Relaxed structures: KI

In KI, a fraction x of the I atoms was replaced by Br. Every composition used one cell of 8 atoms with 4 of these sites, and the atoms and the lattice relaxed.

K4I3Br (Pm-3m), relaxed in PBEsol (VASP):
{"group": "Pm-3m", "cell": {"a": 6.919}, "sites": [["Br", "1b", 0.5, 0.5, 0.5], ["I", "3d", 0, 0, 0.5], ["K", "1a", 0, 0, 0], ["K", "3c", 0, 0.5, 0.5]]}

K4I3Br (Pm-3m), relaxed in PBE (GPAW):
{"group": "Pm-3m", "cell": {"a": 7.075}, "sites": [["Br", "1b", 0.5, 0.5, 0.5], ["I", "3d", 0, 0, 0.5], ["K", "1a", 0, 0, 0], ["K", "3c", 0, 0.5, 0.5]]}

K2IBr (P4/mmm), relaxed in PBEsol (VASP):
{"group": "P4/mmm", "cell": {"a": 4.817, "c": 6.812}, "sites": [["Br", "1b", 0, 0, 0.5], ["I", "1c", 0.5, 0.5, 0], ["K", "1a", 0, 0, 0], ["K", "1d", 0.5, 0.5, 0.5]]}

K2IBr (P4/mmm), relaxed in PBE (GPAW):
{"group": "P4/mmm", "cell": {"a": 4.924, "c": 6.962}, "sites": [["Br", "1b", 0, 0, 0.5], ["I", "1c", 0.5, 0.5, 0], ["K", "1a", 0, 0, 0], ["K", "1d", 0.5, 0.5, 0.5]]}

K4IBr3 (Pm-3m), relaxed in PBEsol (VASP):
{"group": "Pm-3m", "cell": {"a": 6.693}, "sites": [["Br", "3c", 0, 0.5, 0.5], ["I", "1a", 0, 0, 0], ["K", "1b", 0.5, 0.5, 0.5], ["K", "3d", 0, 0, 0.5]]}

K4IBr3 (Pm-3m), relaxed in PBE (GPAW):
{"group": "Pm-3m", "cell": {"a": 6.839}, "sites": [["Br", "3c", 0, 0.5, 0.5], ["I", "1a", 0, 0, 0], ["K", "1b", 0.5, 0.5, 0.5], ["K", "3d", 0, 0, 0.5]]}
